Relaxed structures: GaAlN2

In GaAlN2, one Al atom in 12 (site 2 of 3) was replaced by Si, Mn or Ge. All runs used one cell of 48 atoms, in which the atoms and the lattice relaxed.

Si substituting for Al (site 2 of 3) in GaAlN2 (P3m1), 1 in 12, relaxed in r2SCAN (VASP):
{"group": "P3m1", "cell": {"a": 6.295, "c": 15.306}, "sites": [["Al", "1a", 0, 0, 0.0026], ["Al", "1c", "2/3", "1/3", 0.1653], ["Al", "3d", 0.0002, 0.5001, 0.0039], ["Al", "3d", 0.1654, 0.3307, 0.164], ["Al", "3d", 0.5019, 0.0038, 0.3287], ["Ga", "1a", 0, 0, 0.667], ["Ga", "1c", "2/3", "1/3", 0.4967], ["Ga", "1c", "2/3", "1/3", 0.8377], ["Ga", "3d", 0.0003, 0.5001, 0.6666], ["Ga", "3d", 0.1669, 0.3338, 0.8375], ["Ga", "3d", 0.1674, 0.3347, 0.4953], ["N", "1a", 0, 0, 0.127], ["N", "1a", 0, 0, 0.4429], ["N", "1a", 0, 0, 0.7956], ["N", "1c", "2/3", "1/3", 0.2891], ["N", "1c", "2/3", "1/3", 0.6236], ["N", "1c", "2/3", "1/3", 0.9688], ["N", "3d", 0.0001, 0.5, 0.7954], ["N", "3d", 0.001, 0.5005, 0.1297], ["N", "3d", 0.1576, 0.3153, 0.2905], ["N", "3d", 0.166, 0.332, 0.6221], ["N", "3d", 0.1669, 0.3338, 0.9681], ["N", "3d", 0.5, 0, 0.4503], ["Si", "1a", 0, 0, 0.3278]]}

Si substituting for Al (site 2 of 3) in GaAlN2 (P3m1), 1 in 12, relaxed in PBEsol (VASP):
{"group": "P3m1", "cell": {"a": 6.298, "c": 15.291}, "sites": [["Al", "1a", 0, 0, 0.002], ["Al", "1c", "2/3", "1/3", 0.1651], ["Al", "3d", 0.0002, 0.5001, 0.0034], ["Al", "3d", 0.1654, 0.3307, 0.1639], ["Al", "3d", 0.5016, 0.0032, 0.3288], ["Ga", "1a", 0, 0, 0.6671], ["Ga", "1c", "2/3", "1/3", 0.497], ["Ga", "1c", "2/3", "1/3", 0.8373], ["Ga", "3d", 0.0002, 0.5001, 0.6666], ["Ga", "3d", 0.1669, 0.3338, 0.8372], ["Ga", "3d", 0.1674, 0.3349, 0.4956], ["N", "1a", 0, 0, 0.1267], ["N", "1a", 0, 0, 0.444], ["N", "1a", 0, 0, 0.7954], ["N", "1c", "2/3", "1/3", 0.2893], ["N", "1c", "2/3", "1/3", 0.6239], ["N", "1c", "2/3", "1/3", 0.9679], ["N", "3d", 0, 0.5, 0.7952], ["N", "3d", 0.001, 0.5005, 0.1295], ["N", "3d", 0.1575, 0.315, 0.2908], ["N", "3d", 0.166, 0.332, 0.6224], ["N", "3d", 0.1669, 0.3339, 0.9673], ["N", "3d", 0.5, 0, 0.4512], ["Si", "1a", 0, 0, 0.3282]]}

Mn substituting for Al (site 2 of 3) in GaAlN2 (P3m1), 1 in 12, spin-polarized, relaxed in r2SCAN (VASP):
{"group": "P3m1", "cell": {"a": 6.316, "c": 15.245}, "sites": [["Al", "1a", 0, 0, 0.0044], ["Al", "1c", "2/3", "1/3", 0.1659], ["Al", "3d", 0.1679, 0.3359, 0.1662], ["Al", "3d", 0.5, 0.0001, 0.3279], ["Al", "3d", 0.5002, 0.0003, 0.0034], ["Ga", "1a", 0, 0, 0.6659], ["Ga", "1c", "2/3", "1/3", 0.4953], ["Ga", "1c", "2/3", "1/3", 0.837], ["Ga", "3d", 0.1665, 0.3331, 0.8372], ["Ga", "3d", 0.1683, 0.3366, 0.4949], ["Ga", "3d", 0.5001, 0.0001, 0.666], ["Mn", "1a", 0, 0, 0.3273], ["N", "1a", 0, 0, 0.1294], ["N", "1a", 0, 0, 0.4533], ["N", "1a", 0, 0, 0.7944], ["N", "1c", "2/3", "1/3", 0.2901], ["N", "1c", "2/3", "1/3", 0.624], ["N", "1c", "2/3", "1/3", 0.9657], ["N", "3d", 0.0003, 0.5001, 0.7946], ["N", "3d", 0.1664, 0.3329, 0.9663], ["N", "3d", 0.1666, 0.3332, 0.6235], ["N", "3d", 0.174, 0.3481, 0.2895], ["N", "3d", 0.5004, 0.0007, 0.1272], ["N", "3d", 0.5004, 0.0008, 0.4524]]}

Mn substituting for Al (site 2 of 3) in GaAlN2 (P3m1), 1 in 12, spin-polarized, relaxed in PBEsol (VASP):
{"group": "P3m1", "cell": {"a": 6.305, "c": 15.28}, "sites": [["Al", "1a", 0, 0, 0.0032], ["Al", "1c", "2/3", "1/3", 0.1656], ["Al", "3d", 0.1674, 0.3347, 0.1654], ["Al", "3d", 0.5002, 0.0003, 0.0028], ["Al", "3d", 0.5005, 0.0011, 0.3288], ["Ga", "1a", 0, 0, 0.666], ["Ga", "1c", "2/3", "1/3", 0.4962], ["Ga", "1c", "2/3", "1/3", 0.8367], ["Ga", "3d", 0.1666, 0.3331, 0.8368], ["Ga", "3d", 0.1675, 0.3351, 0.496], ["Ga", "3d", 0.5, 0, 0.6664], ["Mn", "1a", 0, 0, 0.3275], ["N", "1a", 0, 0, 0.1277], ["N", "1a", 0, 0, 0.4549], ["N", "1a", 0, 0, 0.7942], ["N", "1c", "2/3", "1/3", 0.29], ["N", "1c", "2/3", "1/3", 0.6243], ["N", "1c", "2/3", "1/3", 0.9649], ["N", "3d", 0.0001, 0.5001, 0.7945], ["N", "3d", 0.1666, 0.3332, 0.9653], ["N", "3d", 0.1668, 0.3336, 0.6242], ["N", "3d", 0.1718, 0.3436, 0.2894], ["N", "3d", 0.5002, 0.0004, 0.4532], ["N", "3d", 0.5004, 0.0007, 0.1268]]}

Ge substituting for Al (site 2 of 3) in GaAlN2 (P3m1), 1 in 12, relaxed in r2SCAN (VASP):
{"group": "P3m1", "cell": {"a": 6.313, "c": 15.341}, "sites": [["Al", "1a", 0, 0, 0.0033], ["Al", "1c", "2/3", "1/3", 0.1647], ["Al", "3d", 0.1677, 0.3354, 0.1632], ["Al", "3d", 0.5004, 0.0007, 0.0028], ["Al", "3d", 0.5006, 0.0012, 0.3284], ["Ga", "1a", 0, 0, 0.6666], ["Ga", "1c", "2/3", "1/3", 0.4964], ["Ga", "1c", "2/3", "1/3", 0.8374], ["Ga", "3d", 0.1665, 0.3331, 0.8374], ["Ga", "3d", 0.1685, 0.3369, 0.4972], ["Ga", "3d", 0.5001, 0.0002, 0.6674], ["Ge", "1a", 0, 0, 0.3283], ["N", "1a", 0, 0, 0.1278], ["N", "1a", 0, 0, 0.4536], ["N", "1a", 0, 0, 0.795], ["N", "1c", "2/3", "1/3", 0.2892], ["N", "1c", "2/3", "1/3", 0.6241], ["N", "1c", "2/3", "1/3", 0.9662], ["N", "3d", 0, 0.5, 0.7954], ["N", "3d", 0.1666, 0.3332, 0.9668], ["N", "3d", 0.1669, 0.3338, 0.6242], ["N", "3d", 0.1696, 0.3392, 0.2881], ["N", "3d", 0.5, 0, 0.4513], ["N", "3d", 0.5006, 0.0011, 0.1269]]}

Ge substituting for Al (site 2 of 3) in GaAlN2 (P3m1), 1 in 12, relaxed in PBEsol (VASP):
{"group": "P3m1", "cell": {"a": 6.315, "c": 15.329}, "sites": [["Al", "1a", 0, 0, 0.0028], ["Al", "1c", "2/3", "1/3", 0.1645], ["Al", "3d", 0.1678, 0.3356, 0.1633], ["Al", "3d", 0.5004, 0.0008, 0.0022], ["Al", "3d", 0.5006, 0.0011, 0.3287], ["Ga", "1a", 0, 0, 0.6667], ["Ga", "1c", "2/3", "1/3", 0.4969], ["Ga", "1c", "2/3", "1/3", 0.8368], ["Ga", "3d", 0.1666, 0.3331, 0.837], ["Ga", "3d", 0.1684, 0.3369, 0.4976], ["Ga", "3d", 0.5001, 0.0002, 0.6674], ["Ge", "1a", 0, 0, 0.3288], ["N", "1a", 0, 0, 0.1277], ["N", "1a", 0, 0, 0.4543], ["N", "1a", 0, 0, 0.7948], ["N", "1c", "2/3", "1/3", 0.2894], ["N", "1c", "2/3", "1/3", 0.6244], ["N", "1c", "2/3", "1/3", 0.9653], ["N", "3d", 0.0001, 0.5001, 0.7952], ["N", "3d", 0.1666, 0.3332, 0.966], ["N", "3d", 0.1669, 0.3337, 0.6245], ["N", "3d", 0.169, 0.3379, 0.2886], ["N", "3d", 0.5, 0, 0.4522], ["N", "3d", 0.5006, 0.0012, 0.1266]]}
